Relaxed structures: Mg4HfSiO8

A uniaxial stress strained Mg4HfSiO8 along [010]. Positive strain is tensile. Indices refer to the conventional cell of the ordered crystal (C2/m). On the hexagonal axes of the simpler crystal in which Mg and Hf aren't told apart, [010] is of the type <11-20>. The atoms and the rest of the lattice relaxed, so that the only stress is the imposed one.

Mg4HfSiO8 (C2/m), relaxed in SCAN (VASP):
{"group": "C2/m", "cell": {"a": 10.291, "b": 5.892, "c": 5.947, "beta": 125.12}, "sites": [["Hf", "2d", 0, 0.5, 0.5], ["Mg", "4e", 0.25, 0.25, 0], ["Mg", "4i", 0.1367, 0, 0.378], ["O", "4i", 0.2114, 0.5, 0.2058], ["O", "4i", 0.2375, 0.5, 0.7622], ["O", "8j", 0.0016, 0.2784, 0.7734], ["Si", "2b", 0, 0.5, 0]]}

Mg4HfSiO8 (C2/m), -2% uniaxial strain along [010], relaxed in PBE (VASP):
{"group": "C2/m", "cell": {"a": 10.513, "b": 5.851, "c": 6.021, "beta": 124.84}, "sites": [["Hf", "2d", 0, 0.5, 0.5], ["Mg", "4e", 0.25, 0.25, 0], ["Mg", "4i", 0.1397, 0, 0.3798], ["O", "4i", 0.2089, 0.5, 0.2047], ["O", "4i", 0.2342, 0.5, 0.7571], ["O", "8j", 0.0024, 0.2753, 0.7741], ["Si", "2b", 0, 0.5, 0]]}

Mg4HfSiO8 (C2/m), -2% uniaxial strain along [010], relaxed in SCAN (VASP):
{"group": "C2/m", "cell": {"a": 10.366, "b": 5.774, "c": 5.947, "beta": 124.78}, "sites": [["Hf", "2d", 0, 0.5, 0.5], ["Mg", "4e", 0.25, 0.25, 0], ["Mg", "4i", 0.1389, 0, 0.3803], ["O", "4i", 0.2097, 0.5, 0.2053], ["O", "4i", 0.2347, 0.5, 0.757], ["O", "8j", 0.003, 0.2754, 0.7754], ["Si", "2b", 0, 0.5, 0]]}

Mg4HfSiO8 (C2/m), -1% uniaxial strain along [010], relaxed in PBE (VASP):
{"group": "C2/m", "cell": {"a": 10.474, "b": 5.911, "c": 6.021, "beta": 125.0}, "sites": [["Hf", "2d", 0, 0.5, 0.5], ["Mg", "4e", 0.25, 0.25, 0], ["Mg", "4i", 0.1387, 0, 0.379], ["O", "4i", 0.2096, 0.5, 0.2048], ["O", "4i", 0.2356, 0.5, 0.7596], ["O", "8j", 0.0018, 0.2767, 0.7731], ["Si", "2b", 0, 0.5, 0]]}

Mg4HfSiO8 (C2/m), -1% uniaxial strain along [010], relaxed in SCAN (VASP):
{"group": "C2/m", "cell": {"a": 10.329, "b": 5.833, "c": 5.947, "beta": 124.95}, "sites": [["Hf", "2d", 0, 0.5, 0.5], ["Mg", "4e", 0.25, 0.25, 0], ["Mg", "4i", 0.1378, 0, 0.3792], ["O", "4i", 0.2105, 0.5, 0.2055], ["O", "4i", 0.2361, 0.5, 0.7595], ["O", "8j", 0.0023, 0.2769, 0.7744], ["Si", "2b", 0, 0.5, 0]]}

Mg4HfSiO8 (C2/m), +1% uniaxial strain along [010], relaxed in PBE (VASP):
{"group": "C2/m", "cell": {"a": 10.398, "b": 6.031, "c": 6.022, "beta": 125.34}, "sites": [["Hf", "2d", 0, 0.5, 0.5], ["Mg", "4e", 0.25, 0.25, 0], ["Mg", "4i", 0.1367, 0, 0.3771], ["O", "4i", 0.2112, 0.5, 0.2051], ["O", "4i", 0.2385, 0.5, 0.7646], ["O", "8j", 0.0005, 0.2795, 0.771], ["Si", "2b", 0, 0.5, 0]]}

Mg4HfSiO8 (C2/m), +1% uniaxial strain along [010], relaxed in SCAN (VASP):
{"group": "C2/m", "cell": {"a": 10.254, "b": 5.951, "c": 5.949, "beta": 125.31}, "sites": [["Hf", "2d", 0, 0.5, 0.5], ["Mg", "4e", 0.25, 0.25, 0], ["Mg", "4i", 0.1356, 0, 0.3767], ["O", "4i", 0.2123, 0.5, 0.2062], ["O", "4i", 0.239, 0.5, 0.765], ["O", "8j", 0.001, 0.2799, 0.7725], ["Si", "2b", 0, 0.5, 0]]}

Mg4HfSiO8 (C2/m), +2% uniaxial strain along [010], relaxed in PBE (VASP):
{"group": "C2/m", "cell": {"a": 10.36, "b": 6.09, "c": 6.023, "beta": 125.51}, "sites": [["Hf", "2d", 0, 0.5, 0.5], ["Mg", "4e", 0.25, 0.25, 0], ["Mg", "4i", 0.1357, 0, 0.3762], ["O", "4i", 0.2121, 0.5, 0.2054], ["O", "4i", 0.2399, 0.5, 0.7672], ["O", "8j", 0.0001, 0.2809, 0.23], ["Si", "2b", 0, 0.5, 0]]}

Mg4HfSiO8 (C2/m), +2% uniaxial strain along [010], relaxed in SCAN (VASP):
{"group": "C2/m", "cell": {"a": 10.216, "b": 6.01, "c": 5.949, "beta": 125.49}, "sites": [["Hf", "2d", 0, 0.5, 0.5], ["Mg", "4e", 0.25, 0.25, 0], ["Mg", "4i", 0.1345, 0, 0.3754], ["O", "4i", 0.2132, 0.5, 0.2066], ["O", "4i", 0.2405, 0.5, 0.7677], ["O", "8j", 0.0003, 0.2813, 0.7714], ["Si", "2b", 0, 0.5, 0]]}

Mg4HfSiO8 (C2/m), +2% uniaxial strain along [010], other dimensions held, relaxed in PBE (VASP):
{"group": "C2/m", "cell": {"a": 10.436, "b": 6.09, "c": 6.022, "beta": 125.17}, "sites": [["Hf", "2d", 0, 0.5, 0.5], ["Mg", "4e", 0.25, 0.25, 0], ["Mg", "4i", 0.1367, 0, 0.3767], ["O", "4i", 0.2104, 0.5, 0.2043], ["O", "4i", 0.2379, 0.5, 0.7643], ["O", "8j", 0.0005, 0.2802, 0.7706], ["Si", "2b", 0, 0.5, 0]]}

Mg4HfSiO8 (C2/m), +2% uniaxial strain along [010], other dimensions held, relaxed in SCAN (VASP):
{"group": "C2/m", "cell": {"a": 10.291, "b": 6.01, "c": 5.948, "beta": 125.12}, "sites": [["Hf", "2d", 0, 0.5, 0.5], ["Mg", "4e", 0.25, 0.25, 0], ["Mg", "4i", 0.1355, 0, 0.3762], ["O", "4i", 0.2114, 0.5, 0.2054], ["O", "4i", 0.2383, 0.5, 0.7645], ["O", "8j", 0.001, 0.2806, 0.772], ["Si", "2b", 0, 0.5, 0]]}
